Trigonal Sc2AgAuAl2 from first principles

This crystal was modelled from ScAuAl (P-62c) by replacing 50% of the Au by Ag in an ordered pattern.

Method
We optimised the atoms and lattice with plane-wave r2SCAN in our DFT code, keeping the symmetry. For comparison we relaxed it with the hybrid HSE06 (our DFT code), PBEsol (our DFT code) and the machine-learned potential PET-OMAD-S.

Computing times, on virtual CPUs of a shared AMD EPYC server
Method | k-points | One run
r2SCAN (our DFT code) | 5×5×4 | 97 s on 1 CPU
r2SCAN (VASP) | 5×5×4 | not given
PBEsol (our DFT code) | 5×5×4 | 57 s on 1 CPU
rMS-RPBEl (VASP) | 5×5×4 | not given
r2SCAN+D3(BJ)-ATM (our DFT code) | 5×5×4 | 68 s on 1 CPU
HSE06 (our DFT code) | 5×5×4 | 3 min on 8 CPUs
HISS (our DFT code) | 5×5×4 | 2.2 min on 8 CPUs
PET-OMAD-S | n/a | under 1 s on 1 CPU
One run is the wall time to compute the 18-atom cell from scratch, at fixed geometry with those k-points, plus any analysis of its bands, orbitals and charges, which differs between methods.

HSE06 tends to make a metal's bands too wide and its moments too large, so a GGA is often nearer to measurement. The density of states is a broadened average over interpolated bands, and can be 20% or more from the value at the Fermi level itself.

Structure
The crystal is trigonal, P3 (No. 143), with a = 7.362 Å, c = 7.081 Å. Its sites are Al 3d (0.2673, 0.2665, 0.000), 3d (0.2656, 0.2687, 0.503); Sc 3d (0.0158, 0.4100, 0.250), 3d (0.4032, 0.0150, 0.750); Ag 1a (0, 0, 0.251), 1b (1/3, 2/3, 0.970), 1c (2/3, 1/3, 0.477); Au 1a (0, 0, 0.751), 1b (1/3, 2/3, 0.526), 1c (2/3, 1/3, 0.019).

Properties
Formation energy (eV/atom): r2SCAN gives −0.617, HSE06 gives −0.622, PBEsol gives −0.612, PET-OMAD-S gives −0.594
Volume per atom (Å³): r2SCAN gives 18.47, HSE06 gives 18.54, PBEsol gives 18.11, PET-OMAD-S gives 18.14
Bulk modulus (GPa): PET-OMAD-S gives 98
Density of states within 0.4 eV of E_F (states/eV per atom): r2SCAN gives 0.36, HSE06 gives 0.23, PBEsol gives 0.42

It has no band gap in r2SCAN. It has none in HSE06 or HISS either.

Stability
At 0 K, PET-OMAD-S finds no imaginary vibration at the zone centre.